Relaxed structures: Hf2TiSe3Te3

In Hf2TiSe3Te3, every Hf atom was replaced by Mo or Sn. Each began in the structure of Hf2TiSe3Te3, and the atoms and the lattice relaxed within its symmetry.

Hf2TiSe3Te3 (Cm), relaxed in r2SCAN+rVV10 (VASP):
{"group": "Cm", "cell": {"a": 14.683, "b": 3.781, "c": 9.222, "beta": 107.33}, "sites": [["Hf", "2a", 0.3313, 0, 0.6704], ["Hf", "2a", 0.4938, 0.5, 0.9939], ["Se", "2a", 0.199, 0.5, 0.6328], ["Se", "2a", 0.3634, 0, 0.9697], ["Se", "2a", 0.4649, 0.5, 0.6963], ["Te", "2a", 0.0257, 0, 0.3177], ["Te", "2a", 0.1456, 0.5, 0.0263], ["Te", "2a", 0.3086, 0, 0.3514], ["Ti", "2a", 0.1677, 0.5, 0.3416]]}

Hf2TiSe3Te3 (Cm), relaxed in rev-vdW-DF2 (Quantum ESPRESSO):
{"group": "Cm", "cell": {"a": 14.626, "b": 3.758, "c": 9.179, "beta": 107.39}, "sites": [["Hf", "2a", 0.3312, 0, 0.6703], ["Hf", "2a", 0.4941, 0.5, 0.9937], ["Se", "2a", 0.1973, 0.5, 0.6334], ["Se", "2a", 0.3624, 0, 0.9713], ["Se", "2a", 0.4662, 0.5, 0.6943], ["Te", "2a", 0.0246, 0, 0.319], ["Te", "2a", 0.1475, 0.5, 0.0259], ["Te", "2a", 0.3091, 0, 0.3494], ["Ti", "2a", 0.1676, 0.5, 0.3426]]}

Mo2TiSe3Te3 (Cm), relaxed in rev-vdW-DF2 (Quantum ESPRESSO):
{"group": "Cm", "cell": {"a": 14.359, "b": 3.476, "c": 9.059, "beta": 110.51}, "sites": [["Mo", "2a", 0.0399, 0, 0.0522], ["Mo", "2a", 0.1517, 0.5, 0.305], ["Se", "2a", 0.0226, 0, 0.3135], ["Se", "2a", 0.162, 0.5, 0.0314], ["Se", "2a", 0.2983, 0, 0.3524], ["Te", "2a", 0.1705, 0.5, 0.6362], ["Te", "2a", 0.3768, 0, 0.9678], ["Te", "2a", 0.4695, 0.5, 0.7161], ["Ti", "2a", 0.3088, 0, 0.6254]]}

Sn2TiSe3Te3 (Cm), relaxed in rev-vdW-DF2 (Quantum ESPRESSO) (doubtful: two programs disagree under rev-vdW-DF2):
{"group": "Cm", "cell": {"a": 14.521, "b": 3.852, "c": 9.327, "beta": 103.24}, "sites": [["Se", "2a", 0.2011, 0.5, 0.627], ["Se", "2a", 0.357, 0, 0.9543], ["Se", "2a", 0.4864, 0.5, 0.6965], ["Sn", "2a", 0.3489, 0, 0.6551], ["Sn", "2a", 0.4933, 0.5, 0.9924], ["Te", "2a", 0.0136, 0, 0.3231], ["Te", "2a", 0.1543, 0.5, 0.0562], ["Te", "2a", 0.2931, 0, 0.3354], ["Ti", "2a", 0.1524, 0.5, 0.36]]}

Mo2TiSe3Te3 (Cm), held on the lattice of Hf2TiSe3Te3, relaxed in r2SCAN+rVV10 (VASP):
{"group": "Cm", "cell": {"a": 14.684, "b": 3.781, "c": 9.221, "beta": 107.33}, "sites": [["Mo", "2a", 0.3581, 0, 0.7063], ["Mo", "2a", 0.4592, 0.5, 0.9438], ["Se", "2a", 0.2164, 0.5, 0.6495], ["Se", "2a", 0.3463, 0, 0.9714], ["Se", "2a", 0.4731, 0.5, 0.6831], ["Te", "2a", 0.0328, 0, 0.2775], ["Te", "2a", 0.113, 0.5, 0.0248], ["Te", "2a", 0.3183, 0, 0.3726], ["Ti", "2a", 0.1829, 0.5, 0.371]]}

Mo2TiSe3Te3 (Cm), held on the lattice of Hf2TiSe3Te3, relaxed in rev-vdW-DF2 (Quantum ESPRESSO):
{"group": "Cm", "cell": {"a": 14.625, "b": 3.758, "c": 9.174, "beta": 107.35}, "sites": [["Mo", "2a", 0.3565, 0, 0.7041], ["Mo", "2a", 0.4587, 0.5, 0.9434], ["Se", "2a", 0.2143, 0.5, 0.6515], ["Se", "2a", 0.3453, 0, 0.9721], ["Se", "2a", 0.473, 0.5, 0.681], ["Te", "2a", 0.0332, 0, 0.2781], ["Te", "2a", 0.1138, 0.5, 0.0254], ["Te", "2a", 0.3199, 0, 0.3703], ["Ti", "2a", 0.1852, 0.5, 0.3741]]}
